Crystal record: Cd3Be2S5 (Imm2)

Cd3Be2S5 was modelled from Cd3Hg2Se5 (Imm2; itself made from CdSe by substitution) by replacing Hg by Be, then replacing Se by S.

VASP relaxed the cell in r2SCAN, with PBE PAW potentials (Be, S, Cd), a 450 eV cutoff, Gaussian smearing of 0.02 eV. That geometry also served for the hybrid HSE06 (VASP). A copy was also relaxed with PBEsol (VASP).

Computing times, on virtual CPUs of a shared Intel Xeon server
Method | k-points | One run
r2SCAN (VASP) | 6×6×6 | not given
PBEsol (VASP) | 6×6×6 | not given
GLLB-SC (GPAW) | 6×6×6 | 7.3 min on 2 CPUs
TASK (GPAW) | 6×6×6 | 11 min on 4 CPUs
HSE06 (VASP) | 4×4×4 | not given
DD-r2SCANH (VASP) | 4×4×4 | not given
One run is the wall time to compute the 10-atom cell from scratch, at fixed geometry with those k-points, plus any analysis of its bands, orbitals and charges, which differs between methods. One run of DD-r2SCANH (VASP) leaves out the run for its permittivity.

The formation energy's elemental references include the S8 molecule.

Property | Method and value
Band gap (eV) | r2SCAN gives 2.33, HSE06 gives 2.92, PBEsol gives 1.81
Formation energy (eV/atom) | r2SCAN gives −0.904, PBEsol gives −0.753
Volume per atom (Å³) | r2SCAN gives 20.39, PBEsol gives 19.90
Mean static permittivity | PBEsol gives 9.4
Bulk modulus (GPa) | r2SCAN gives 72, PBEsol gives 72
Harmonic-mean electron mass (m_e) | r2SCAN gives 0.235, PBEsol gives 0.209

In r2SCAN the gap is direct; the valence edge is mainly S p; the conduction edge is mainly S s and Cd s.

At 0 K, PBEsol finds no imaginary vibration at the zone centre.

data_Cd3Be2S5
_symmetry_space_group_name_H-M 'Imm2'
_symmetry_Int_Tables_number 44
_cell_length_a 3.784
_cell_length_b 19.131
_cell_length_c 5.634
_cell_angle_alpha 90
_cell_angle_beta 90
_cell_angle_gamma 90
loop_
_atom_site_label
_atom_site_fract_x
_atom_site_fract_y
_atom_site_fract_z
S1 0 0.4013 0.6981
S2 0 0.1849 0.7854
S3 0 0 0.8005
Cd1 0 0.302 0.9925
Cd2 0 0.5 0.0007
Be1 0 0.0945 0.9985

Be has 4 S at 2.10 to 2.20 Å; Cd has 4 S at 2.52 to 2.54 Å.